Relaxed structures: TiSiC2

In TiSiC2, every Ti atom was replaced by Hf or Ta. Each began in the structure of TiSiC2, and the atoms and the lattice relaxed within its symmetry.

TiSiC2 (R3m), relaxed in LDA (SIESTA):
{"group": "R3m", "cell": {"a": 3.157, "c": 15.928}, "sites": [["C", "3a", 0, 0, 0.0052], ["C", "3a", 0, 0, 0.494], ["Si", "3a", 0, 0, 0.3748], ["Ti", "3a", 0, 0, 0.8761]]}

TaSiC2 (R3m), held on the lattice of TiSiC2, relaxed in PBEsol (our DFT code):
{"group": "R3m", "cell": {"a": 3.169, "c": 15.987}, "sites": [["C", "3a", 0, 0, 0.5089], ["C", "3a", 0, 0, 0.9911], ["Si", "3a", 0, 0, 0.6273], ["Ta", "3a", 0, 0, 0.1226]]}

TaSiC2 (R3m), held on the lattice of TiSiC2, relaxed in r2SCAN (our DFT code):
{"group": "R3m", "cell": {"a": 3.183, "c": 16.021}, "sites": [["C", "3a", 0, 0, 0.5088], ["C", "3a", 0, 0, 0.991], ["Si", "3a", 0, 0, 0.6272], ["Ta", "3a", 0, 0, 0.123]]}

TaSiC2 (R3m), held on the lattice of TiSiC2, relaxed in LDA (SIESTA):
{"group": "R3m", "cell": {"a": 3.157, "c": 15.928}, "sites": [["C", "3a", 0, 0, 0.0084], ["C", "3a", 0, 0, 0.4914], ["Si", "3a", 0, 0, 0.3728], ["Ta", "3a", 0, 0, 0.8774]]}
